Relaxed structures: GdY

In GdY, a fraction x of the Gd atoms was replaced by La. Every composition used one cell of 8 atoms with 4 of these sites, and the atoms and the lattice relaxed.

GdY (P-6m2), spin-polarized, relaxed in PBEsol (VASP):
{"group": "P-6m2", "cell": {"a": 3.565, "c": 5.65}, "sites": [["Gd", "1b", 0, 0, 0.5], ["Y", "1c", "1/3", "2/3", 0]]}

LaY (P-6m2), relaxed in PBEsol (VASP):
{"group": "P-6m2", "cell": {"a": 3.619, "c": 5.787}, "sites": [["La", "1b", 0, 0, 0.5], ["Y", "1c", "1/3", "2/3", 0]]}
